Relaxed structures: NbTe2

In NbTe2, every Te atom was replaced by S or Se. Each began in the structure of NbTe2, and the atoms and the lattice relaxed within its symmetry.

NbTe2 (C2/m), relaxed in rev-vdW-DF2 (VASP):
{"group": "C2/m", "cell": {"a": 14.694, "b": 3.645, "c": 9.379, "beta": 110.33}, "sites": [["Nb", "2a", 0, 0, 0], ["Nb", "4i", 0.1372, 0.5, 0.2882], ["Te", "4i", 0.0022, 0, 0.3092], ["Te", "4i", 0.1498, 0.5, 0.0097], ["Te", "4i", 0.2034, 0.5, 0.6196]]}

NbS2 (C2/m), relaxed in rev-vdW-DF2 (VASP):
{"group": "C2/m", "cell": {"a": 5.792, "b": 3.347, "c": 5.855, "beta": 90.09}, "sites": [["Nb", "2a", 0, 0, 0], ["S", "4i", 0.1662, 0.5, 0.7348]]}

NbSe2 (C2/m), relaxed in r2SCAN+D3(BJ) (VASP) (doubtful: the cell's symmetry or starting geometry may have kept it from a lower structure):
{"group": "C2/m", "cell": {"a": 6.025, "b": 3.48, "c": 6.235, "beta": 90.03}, "sites": [["Nb", "2a", 0, 0, 0], ["Se", "4i", 0.1669, 0.5, 0.2642]]}

NbSe2 (C2/m), relaxed in rev-vdW-DF2 (VASP):
{"group": "C2/m", "cell": {"a": 5.988, "b": 3.46, "c": 6.237, "beta": 90.06}, "sites": [["Nb", "2a", 0, 0, 0], ["Se", "4i", 0.1669, 0.5, 0.2692]]}
